Relaxed structures: GaAlTe2

Sheets with different numbers of (0001) layers were taken from layered GaAlTe2, stacked as in the bulk. Each sheet stands free in vacuum, and its atoms and in-plane lattice relaxed.

GaAlTe2 (P3m1), relaxed in r2SCAN+D3(BJ) (our DFT code):
{"group": "P3m1", "cell": {"a": 4.072, "c": 34.309}, "sites": [["Al", "1a", 0, 0, 0.0371], ["Al", "1a", 0, 0, 0.537], ["Al", "1b", "1/3", "2/3", 0.2153], ["Al", "1c", "2/3", "1/3", 0.7867], ["Ga", "1a", 0, 0, 0.4649], ["Ga", "1a", 0, 0, 0.965], ["Ga", "1b", "1/3", "2/3", 0.2874], ["Ga", "1c", "2/3", "1/3", 0.7146], ["Te", "1a", 0, 0, 0.1786], ["Te", "1a", 0, 0, 0.3241], ["Te", "1a", 0, 0, 0.6778], ["Te", "1a", 0, 0, 0.8233], ["Te", "1b", "1/3", "2/3", 0.428], ["Te", "1b", "1/3", "2/3", 0.5735], ["Te", "1c", "2/3", "1/3", 0.0736], ["Te", "1c", "2/3", "1/3", 0.9281]]}

GaAlTe2 (P3m1), relaxed in PBE+D3(BJ) (our DFT code):
{"group": "P3m1", "cell": {"a": 4.069, "c": 33.638}, "sites": [["Al", "1a", 0, 0, 0.0379], ["Al", "1a", 0, 0, 0.5379], ["Al", "1b", "1/3", "2/3", 0.2146], ["Al", "1c", "2/3", "1/3", 0.7873], ["Ga", "1a", 0, 0, 0.4643], ["Ga", "1a", 0, 0, 0.9643], ["Ga", "1b", "1/3", "2/3", 0.2882], ["Ga", "1c", "2/3", "1/3", 0.7136], ["Te", "1a", 0, 0, 0.1766], ["Te", "1a", 0, 0, 0.3265], ["Te", "1a", 0, 0, 0.6753], ["Te", "1a", 0, 0, 0.8252], ["Te", "1b", "1/3", "2/3", 0.4258], ["Te", "1b", "1/3", "2/3", 0.5758], ["Te", "1c", "2/3", "1/3", 0.0759], ["Te", "1c", "2/3", "1/3", 0.9259]]}

GaAlTe2 (P3m1), relaxed in PBE+D3 (GPAW):
{"group": "P3m1", "cell": {"a": 4.108, "c": 34.269}, "sites": [["Al", "1a", 0, 0, 0.0373], ["Al", "1a", 0, 0, 0.5373], ["Al", "1b", "1/3", "2/3", 0.2152], ["Al", "1c", "2/3", "1/3", 0.787], ["Ga", "1a", 0, 0, 0.4646], ["Ga", "1a", 0, 0, 0.9647], ["Ga", "1b", "1/3", "2/3", 0.2878], ["Ga", "1c", "2/3", "1/3", 0.7143], ["Te", "1a", 0, 0, 0.1784], ["Te", "1a", 0, 0, 0.3249], ["Te", "1a", 0, 0, 0.6772], ["Te", "1a", 0, 0, 0.8236], ["Te", "1b", "1/3", "2/3", 0.4274], ["Te", "1b", "1/3", "2/3", 0.5739], ["Te", "1c", "2/3", "1/3", 0.0739], ["Te", "1c", "2/3", "1/3", 0.9274]]}

A sheet of GaAlTe2 (P3m1), 1 layer, relaxed in r2SCAN+D3(BJ) (our DFT code):
4
Lattice="4.072 0 0 -2.036 3.5265 0 0 0 18.0441" pbc="T T F"
Te 2.036 1.175 6.525
Ga 0 0 7.79
Al 0 0 10.265
Te 2.036 1.175 11.525

A sheet of GaAlTe2 (P3m1), 1 layer, relaxed in PBE+D3 (GPAW):
4
Lattice="4.1058 0 0 -2.0529 3.5558 0 0 0 18.0441" pbc="T T F"
Te 2.053 1.185 6.505
Ga 0 0 7.784
Al 0 0 10.276
Te 2.053 1.185 11.54

A sheet of GaAlTe2 (P3m1), 2 layers, relaxed in r2SCAN+D3(BJ) (our DFT code):
8
Lattice="4.0719 0 0 -2.036 3.5264 0 0 0 26.4728" pbc="T T F"
Te 2.036 1.175 6.433
Ga 0 0 7.698
Al 0 0 10.172
Te 2.036 1.175 11.43
Te 0 0 15.046
Al 0 2.351 16.303
Ga 0 2.351 18.778
Te 0 0 20.042

A sheet of GaAlTe2 (P3m1), 2 layers, relaxed in PBE+D3(BJ) (our DFT code):
8
Lattice="4.0688 0 0 -2.0344 3.5237 0 0 0 26.4728" pbc="T T F"
Te 2.034 1.175 6.501
Ga 0 0 7.792
Al 0 0 10.268
Te 2.034 1.175 11.547
Te 0 0 14.93
Al 0 2.349 16.207
Ga 0 2.349 18.683
Te 0 0 19.974

A sheet of GaAlTe2 (P3m1), 2 layers, relaxed in PBE+D3 (GPAW):
8
Lattice="4.1063 0 0 -2.0531 3.5561 0 0 0 26.4728" pbc="T T F"
Te 2.053 1.185 6.41
Ga 0 0 7.688
Al 0 0 10.179
Te 2.053 1.185 11.439
Te 0 0 15.037
Al 0 2.371 16.297
Ga 0 2.371 18.787
Te 0 0 20.065
